Relaxed structures: LiTiPdAl

In LiTiPdAl, every Al atom was replaced by Ga, In or Tl. Each began in the structure of LiTiPdAl, and the atoms and the lattice relaxed within its symmetry.

LiTiPdAl (F-43m), relaxed in PBEsol (VASP):
{"group": "F-43m", "cell": {"a": 6.09}, "sites": [["Al", "4d", 0.25, 0.25, 0.75], ["Li", "4a", 0, 0, 0], ["Pd", "4b", 0, 0, 0.5], ["Ti", "4c", 0.25, 0.25, 0.25]]}

LiTiPdAl (F-43m), relaxed in BEEF-vdW (VASP):
{"group": "F-43m", "cell": {"a": 6.172}, "sites": [["Al", "4d", 0.25, 0.25, 0.75], ["Li", "4a", 0, 0, 0], ["Pd", "4b", 0, 0, 0.5], ["Ti", "4c", 0.25, 0.25, 0.25]]}

LiTiPdAl (F-43m), relaxed in AM05 (ABINIT):
{"group": "F-43m", "cell": {"a": 6.096}, "sites": [["Al", "4d", 0.25, 0.25, 0.75], ["Li", "4a", 0, 0, 0], ["Pd", "4b", 0, 0, 0.5], ["Ti", "4c", 0.25, 0.25, 0.25]]}

LiTiPdAl (F-43m), relaxed in SCAN (GPAW):
{"group": "F-43m", "cell": {"a": 6.102}, "sites": [["Al", "4d", 0.25, 0.25, 0.75], ["Li", "4a", 0, 0, 0], ["Pd", "4b", 0, 0, 0.5], ["Ti", "4c", 0.25, 0.25, 0.25]]}

LiTiPdGa (F-43m), relaxed in PBEsol (VASP):
{"group": "F-43m", "cell": {"a": 6.057}, "sites": [["Ga", "4d", 0.25, 0.25, 0.75], ["Li", "4a", 0, 0, 0], ["Pd", "4b", 0, 0, 0.5], ["Ti", "4c", 0.25, 0.25, 0.25]]}

LiTiPdGa (F-43m), relaxed in BEEF-vdW (VASP):
{"group": "F-43m", "cell": {"a": 6.159}, "sites": [["Ga", "4d", 0.25, 0.25, 0.75], ["Li", "4a", 0, 0, 0], ["Pd", "4b", 0, 0, 0.5], ["Ti", "4c", 0.25, 0.25, 0.25]]}

LiTiPdGa (F-43m), relaxed in AM05 (ABINIT):
{"group": "F-43m", "cell": {"a": 6.06}, "sites": [["Ga", "4d", 0.25, 0.25, 0.75], ["Li", "4a", 0, 0, 0], ["Pd", "4b", 0, 0, 0.5], ["Ti", "4c", 0.25, 0.25, 0.25]]}

LiTiPdGa (F-43m), relaxed in SCAN (GPAW):
{"group": "F-43m", "cell": {"a": 6.068}, "sites": [["Ga", "4d", 0.25, 0.25, 0.75], ["Li", "4a", 0, 0, 0], ["Pd", "4b", 0, 0, 0.5], ["Ti", "4c", 0.25, 0.25, 0.25]]}

LiTiPdIn (F-43m), relaxed in PBEsol (VASP):
{"group": "F-43m", "cell": {"a": 6.287}, "sites": [["In", "4d", 0.25, 0.25, 0.75], ["Li", "4a", 0, 0, 0], ["Pd", "4b", 0, 0, 0.5], ["Ti", "4c", 0.25, 0.25, 0.25]]}

LiTiPdIn (F-43m), relaxed in BEEF-vdW (VASP):
{"group": "F-43m", "cell": {"a": 6.405}, "sites": [["In", "4d", 0.25, 0.25, 0.75], ["Li", "4a", 0, 0, 0], ["Pd", "4b", 0, 0, 0.5], ["Ti", "4c", 0.25, 0.25, 0.25]]}

LiTiPdIn (F-43m), relaxed in AM05 (ABINIT):
{"group": "F-43m", "cell": {"a": 6.291}, "sites": [["In", "4d", 0.25, 0.25, 0.75], ["Li", "4a", 0, 0, 0], ["Pd", "4b", 0, 0, 0.5], ["Ti", "4c", 0.25, 0.25, 0.25]]}

LiTiPdIn (F-43m), relaxed in SCAN (GPAW):
{"group": "F-43m", "cell": {"a": 6.296}, "sites": [["In", "4d", 0.25, 0.25, 0.75], ["Li", "4a", 0, 0, 0], ["Pd", "4b", 0, 0, 0.5], ["Ti", "4c", 0.25, 0.25, 0.25]]}

LiTiPdTl (F-43m), relaxed in PBEsol (VASP):
{"group": "F-43m", "cell": {"a": 6.337}, "sites": [["Li", "4a", 0, 0, 0], ["Pd", "4b", 0, 0, 0.5], ["Ti", "4c", 0.25, 0.25, 0.25], ["Tl", "4d", 0.25, 0.25, 0.75]]}

LiTiPdTl (F-43m), relaxed in BEEF-vdW (VASP):
{"group": "F-43m", "cell": {"a": 6.472}, "sites": [["Li", "4a", 0, 0, 0], ["Pd", "4b", 0, 0, 0.5], ["Ti", "4c", 0.25, 0.25, 0.25], ["Tl", "4d", 0.25, 0.25, 0.75]]}

LiTiPdTl (F-43m), relaxed in AM05 (ABINIT):
{"group": "F-43m", "cell": {"a": 6.341}, "sites": [["Li", "4a", 0, 0, 0], ["Pd", "4b", 0, 0, 0.5], ["Ti", "4c", 0.25, 0.25, 0.25], ["Tl", "4d", 0.25, 0.25, 0.75]]}

LiTiPdTl (F-43m), relaxed in SCAN (GPAW):
{"group": "F-43m", "cell": {"a": 6.334}, "sites": [["Li", "4a", 0, 0, 0], ["Pd", "4b", 0, 0, 0.5], ["Ti", "4c", 0.25, 0.25, 0.25], ["Tl", "4d", 0.25, 0.25, 0.75]]}

LiTiPdTl (F-43m), held on the lattice of LiTiPdAl, relaxed in r2SCAN (VASP):
{"group": "F-43m", "cell": {"a": 6.125}, "sites": [["Li", "4a", 0, 0, 0], ["Pd", "4b", 0, 0, 0.5], ["Ti", "4c", 0.25, 0.25, 0.25], ["Tl", "4d", 0.25, 0.25, 0.75]]}

LiTiPdTl (F-43m), held on the lattice of LiTiPdAl, relaxed in PBEsol (VASP):
{"group": "F-43m", "cell": {"a": 6.09}, "sites": [["Li", "4a", 0, 0, 0], ["Pd", "4b", 0, 0, 0.5], ["Ti", "4c", 0.25, 0.25, 0.25], ["Tl", "4d", 0.25, 0.25, 0.75]]}

LiTiPdTl (F-43m), held on the lattice of LiTiPdAl, relaxed in BEEF-vdW (VASP):
{"group": "F-43m", "cell": {"a": 6.172}, "sites": [["Li", "4a", 0, 0, 0], ["Pd", "4b", 0, 0, 0.5], ["Ti", "4c", 0.25, 0.25, 0.25], ["Tl", "4d", 0.25, 0.25, 0.75]]}

LiTiPdTl (F-43m), held on the lattice of LiTiPdAl, relaxed in AM05 (ABINIT):
{"group": "F-43m", "cell": {"a": 6.096}, "sites": [["Li", "4a", 0, 0, 0], ["Pd", "4b", 0, 0, 0.5], ["Ti", "4c", 0.25, 0.25, 0.25], ["Tl", "4d", 0.25, 0.25, 0.75]]}

LiTiPdTl (F-43m), held on the lattice of LiTiPdAl, relaxed in SCAN (GPAW):
{"group": "F-43m", "cell": {"a": 6.102}, "sites": [["Li", "4a", 0, 0, 0], ["Pd", "4b", 0, 0, 0.5], ["Ti", "4c", 0.25, 0.25, 0.25], ["Tl", "4d", 0.25, 0.25, 0.75]]}
